Relaxed structures: Cs4RbCuSb2

Films of Cs4RbCuSb2 with (10-10) faces were cut to different thicknesses. Each has the bulk's composition, and bare surfaces. Indices refer to the conventional cell of the ordered crystal (R-3m). The in-plane lattice was held at the bulk's, and all atoms relaxed.

Cs4RbCuSb2 (R-3m), relaxed in r2SCAN:
{"group": "R-3m", "cell": {"a": 6.453, "c": 29.435}, "sites": [["Cs", "6c", 0, 0, 0.1419], ["Cs", "6c", 0, 0, 0.2846], ["Cu", "3b", 0, 0, 0.5], ["Rb", "3a", 0, 0, 0], ["Sb", "6c", 0, 0, 0.4153]]}

The (10-10) surface of Cs4RbCuSb2 (R-3m), 9.1 Å film, relaxed in r2SCAN:
40
Lattice="29.4342 0 0 0 6.453 0 0 0 20.316" pbc="T T F"
Cs 21.576 3.226 4.151
Cs 24.539 0 5.12
Rb 7.208 3.226 5.857
Cs 28.871 3.226 5.924
Cs 3.312 3.226 6.36
Cs 11.816 0 6.525
Sb 25.328 3.226 6.774
Cs 16.691 3.226 7.012
Cu 22.864 3.226 7.19
Sb 20.376 3.226 7.472
Sb 1.55 0 7.743
Cu 4.093 0 7.747
Sb 6.631 0 7.749
Sb 13.04 3.226 8.315
Rb 21.896 0 8.571
Cs 27.029 0 8.76
Cs 9.247 3.226 9.154
Cs 16.773 0 9.69
Cs 5.107 3.226 9.847
Rb 0 3.226 10.158
Cu 14.717 3.226 10.158
Cs 24.327 3.226 10.469
Cs 12.662 0 10.626
Cs 20.187 3.226 11.162
Cs 2.405 0 11.556
Rb 7.538 0 11.745
Sb 16.395 3.226 12.001
Sb 22.803 0 12.567
Cu 25.341 0 12.569
Sb 27.884 0 12.573
Sb 9.058 3.226 12.844
Cu 6.57 3.226 13.126
Cs 12.744 3.226 13.305
Sb 4.106 3.226 13.542
Cs 17.618 0 13.791
Cs 26.123 3.226 13.956
Cs 0.563 3.226 14.392
Rb 22.226 3.226 14.459
Cs 4.895 0 15.196
Cs 7.858 3.226 16.165

The (10-10) surface of Cs4RbCuSb2 (R-3m), 9.1 Å film, relaxed in PBEsol:
40
Lattice="29.0112 0 0 0 6.337 0 0 0 20.316" pbc="T T F"
Cs 21.17 3.168 4.215
Cs 24.235 0 5.135
Rb 7.096 3.168 5.938
Cs 28.434 3.168 5.975
Cs 3.229 3.168 6.488
Cs 11.646 0 6.565
Sb 24.969 3.168 6.813
Cs 16.41 3.168 7.041
Cu 22.511 3.168 7.194
Sb 20.035 3.168 7.501
Sb 1.48 0 7.804
Cu 4.006 0 7.829
Sb 6.523 0 7.844
Sb 12.819 3.168 8.344
Rb 21.562 0 8.544
Cs 26.609 0 8.767
Cs 9.122 3.168 9.195
Cs 16.548 0 9.713
Cs 5.072 3.168 9.891
Rb 0 3.168 10.158
Cu 14.506 3.168 10.158
Cs 23.939 3.168 10.425
Cs 12.463 0 10.603
Cs 19.889 3.168 11.121
Cs 2.402 0 11.549
Rb 7.449 0 11.772
Sb 16.192 3.168 11.972
Sb 22.488 0 12.472
Cu 25.005 0 12.487
Sb 27.531 0 12.512
Sb 8.976 3.168 12.815
Cu 6.5 3.168 13.122
Cs 12.602 3.168 13.275
Sb 4.043 3.168 13.503
Cs 17.365 0 13.751
Cs 25.783 3.168 13.828
Cs 0.577 3.168 14.341
Rb 21.915 3.168 14.378
Cs 4.776 0 15.181
Cs 7.841 3.168 16.101
